Relaxed structures: SnGeSSe3

In SnGeSSe3, one Se atom in 12 (site 3 of 3) was replaced by P or Bi. All runs used one cell of 24 atoms, in which the atoms and the lattice relaxed.

SnGeSSe3 (P3m1), relaxed in PBE+D3 (CP2K):
{"group": "P3m1", "cell": {"a": 3.729, "c": 12.084}, "sites": [["Ge", "1b", "1/3", "2/3", 0.9951], ["S", "1c", "2/3", "1/3", 0.6327], ["Se", "1a", 0, 0, 0.3728], ["Se", "1a", 0, 0, 0.8716], ["Se", "1c", "2/3", "1/3", 0.1193], ["Sn", "1b", "1/3", "2/3", 0.5086]]}

P substituting for Se (site 3 of 3) in SnGeSSe3 (P3m1), 1 in 12, spin-polarized, relaxed in r2SCAN+D3(BJ) (VASP):
{"group": "P3m1", "cell": {"a": 7.366, "c": 12.013}, "sites": [["Ge", "1c", "2/3", "1/3", 0.0026], ["Ge", "3d", 0.1679, 0.3358, 0.009], ["P", "1a", 0, 0, 0.1048], ["S", "1b", "1/3", "2/3", 0.3702], ["S", "3d", 0.3303, 0.1652, 0.3689], ["Se", "1a", 0, 0, 0.6266], ["Se", "1b", "1/3", "2/3", 0.8865], ["Se", "3d", 0.3378, 0.1689, 0.8829], ["Se", "3d", 0.5009, 0.0018, 0.6254], ["Se", "3d", 0.5016, 0.0032, 0.1285], ["Sn", "1c", "2/3", "1/3", 0.4893], ["Sn", "3d", 0.1666, 0.3332, 0.4919]]}

P substituting for Se (site 3 of 3) in SnGeSSe3 (P3m1), 1 in 12, spin-polarized, relaxed in PBE+D3(BJ) (GPAW) (doubtful):
{"group": "P3m1", "cell": {"a": 7.402, "c": 11.273}, "sites": [["Ge", "1c", "2/3", "1/3", 0.0024], ["Ge", "3d", 0.1634, 0.3269, 0.0129], ["P", "1a", 0, 0, 0.126], ["S", "1b", "1/3", "2/3", 0.3583], ["S", "3d", 0.3275, 0.1638, 0.356], ["Se", "1a", 0, 0, 0.6347], ["Se", "1b", "1/3", "2/3", 0.8835], ["Se", "3d", 0.3354, 0.1677, 0.8747], ["Se", "3d", 0.5014, 0.0028, 0.6325], ["Se", "3d", 0.5027, 0.0054, 0.1378], ["Sn", "1c", "2/3", "1/3", 0.4844], ["Sn", "3d", 0.1665, 0.333, 0.4896]]}

P substituting for Se (site 3 of 3) in SnGeSSe3 (P3m1), 1 in 12, spin-polarized, relaxed in PBE+D3 (CP2K) (doubtful):
{"group": "P3m1", "cell": {"a": 7.538, "c": 11.312}, "sites": [["Ge", "1c", "2/3", "1/3", 0.0096], ["Ge", "3d", 0.1638, 0.3276, 0.0214], ["P", "1a", 0, 0, 0.135], ["S", "1b", "1/3", "2/3", 0.3509], ["S", "3d", 0.3246, 0.1623, 0.3467], ["Se", "1a", 0, 0, 0.627], ["Se", "1b", "1/3", "2/3", 0.8921], ["Se", "3d", 0.3341, 0.1671, 0.8835], ["Se", "3d", 0.5019, 0.0038, 0.6238], ["Se", "3d", 0.5022, 0.0044, 0.1455], ["Sn", "1c", "2/3", "1/3", 0.4754], ["Sn", "3d", 0.1664, 0.3328, 0.4826]]}

Bi substituting for Se (site 3 of 3) in SnGeSSe3 (P3m1), 1 in 12, relaxed in r2SCAN+D3(BJ) (VASP):
24
Lattice="3.7014 -6.3817 -0.2394 -7.4029 0 0 0 -0.4117 -12.5966" pbc="T T T"
Ge -3.716 -6.585 -12.615
Ge -5.532 -3.301 -12.464
Ge -1.899 -3.301 -12.464
Se -3.716 -4.483 -11.184
Se -0.014 -4.572 -11.133
Se -5.504 -1.203 -11.028
Se -1.927 -1.203 -11.028
Se -1.878 -5.64 -8.061
Se 1.849 -5.64 -8.061
Se -3.716 -2.457 -7.945
Se -0.014 -2.452 -7.939
Sn -1.869 -3.575 -6.374
Sn 1.84 -3.575 -6.374
Sn -3.716 -0.39 -6.273
Sn -0.014 -0.378 -6.246
S -0.014 -4.692 -4.957
S -3.716 -4.678 -4.937
S -5.579 -1.504 -4.813
S -1.852 -1.504 -4.813
Bi -0.014 -2.908 -2.259
Se -1.79 -4.961 -1.769
Se 1.762 -4.961 -1.769
Se -3.716 -1.761 -1.47
Ge -0.014 -6.081 -0.26

Bi substituting for Se (site 3 of 3) in SnGeSSe3 (P3m1), 1 in 12, relaxed in PBE+D3(BJ) (GPAW):
24
Lattice="3.7386 -6.347 -0.2729 -7.4772 0 0 0 -0.4902 -12.2071" pbc="T T T"
Ge -3.753 -6.678 -12.279
Ge -5.539 -3.41 -12.106
Ge -1.967 -3.41 -12.106
Se -3.753 -4.603 -10.777
Se -0.014 -4.595 -10.777
Se -5.556 -1.29 -10.637
Se -1.95 -1.29 -10.637
Se -1.898 -5.644 -7.912
Se 1.869 -5.644 -7.912
Se -3.753 -2.495 -7.77
Se -0.014 -2.481 -7.762
Sn -1.887 -3.598 -6.179
Sn 1.859 -3.598 -6.179
Sn -3.753 -0.427 -6.098
Sn -0.014 -0.413 -6.046
S -3.753 -4.699 -4.728
S -0.014 -4.72 -4.746
S -5.646 -1.539 -4.582
S -1.86 -1.539 -4.582
Bi -0.014 -2.837 -2.4
Se -1.835 -4.855 -1.782
Se 1.807 -4.855 -1.782
Se -3.753 -1.747 -1.523
Ge -0.014 -6.042 -0.284

Bi substituting for Se (site 3 of 3) in SnGeSSe3 (P3m1), 1 in 12, relaxed in PBE+D3 (CP2K) (doubtful: this method may have relaxed the cell to another structure than the given one):
24
Lattice="3.8728 -6.402 -0.3172 -7.7457 0 0 0 -0.5714 -12.4693" pbc="T T T"
Ge -3.888 -6.924 -12.515
Ge -5.618 -3.556 -12.372
Ge -2.157 -3.556 -12.372
Se -0.015 -4.589 -11.125
Se -3.888 -4.795 -11.015
Se -5.734 -1.413 -10.876
Se -2.041 -1.413 -10.876
Se -1.978 -5.714 -8.076
Se 1.949 -5.714 -8.076
Se -3.888 -2.57 -7.915
Se -0.015 -2.542 -7.887
Sn -1.963 -3.664 -6.323
Sn 1.934 -3.664 -6.323
Sn -3.888 -0.471 -6.271
Sn -0.015 -0.458 -6.174
S -3.888 -4.804 -4.872
S -0.015 -4.771 -4.839
S -5.879 -1.62 -4.687
S -1.896 -1.62 -4.687
Bi -0.015 -2.913 -2.735
Se -1.898 -4.795 -1.822
Se 1.869 -4.795 -1.822
Se -3.888 -1.716 -1.544
Ge -0.015 -6.041 -0.311
